Relaxed structures: AlB2N3

In AlB2N3, every B atom was replaced by P, Ga or In. Each began in the structure of AlB2N3, and the atoms and the lattice relaxed within its symmetry.

AlB2N3 (P-6m2), unstable to distortion according to a learned potential, relaxed in PBE+D3(BJ) (VASP):
{"group": "P-6m2", "cell": {"a": 2.701, "c": 20.304}, "sites": [["Al", "2g", 0, 0, 0.1558], ["B", "1a", 0, 0, 0], ["B", "1b", 0, 0, 0.5], ["B", "2g", 0, 0, 0.3332], ["N", "1d", "1/3", "2/3", 0.5], ["N", "1e", "2/3", "1/3", 0], ["N", "2h", "1/3", "2/3", 0.1833], ["N", "2i", "2/3", "1/3", 0.3336]]}

AlGa2N3 (P-6m2), unstable to distortion according to a learned potential, relaxed in PBE+D3(BJ) (VASP):
{"group": "P-6m2", "cell": {"a": 3.173, "c": 20.955}, "sites": [["Al", "2g", 0, 0, 0.1665], ["Ga", "1a", 0, 0, 0], ["Ga", "1b", 0, 0, 0.5], ["Ga", "2g", 0, 0, 0.3329], ["N", "1d", "1/3", "2/3", 0.5], ["N", "1e", "2/3", "1/3", 0], ["N", "2h", "1/3", "2/3", 0.1665], ["N", "2i", "2/3", "1/3", 0.3332]]}

AlIn2N3 (P-6m2), unstable to distortion according to a learned potential, relaxed in PBE+D3(BJ) (VASP):
{"group": "P-6m2", "cell": {"a": 3.449, "c": 21.089}, "sites": [["Al", "2g", 0, 0, 0.1655], ["In", "1a", 0, 0, 0], ["In", "1b", 0, 0, 0.5], ["In", "2g", 0, 0, 0.3263], ["N", "1d", "1/3", "2/3", 0.5], ["N", "1e", "2/3", "1/3", 0], ["N", "2h", "1/3", "2/3", 0.1655], ["N", "2i", "2/3", "1/3", 0.3362]]}
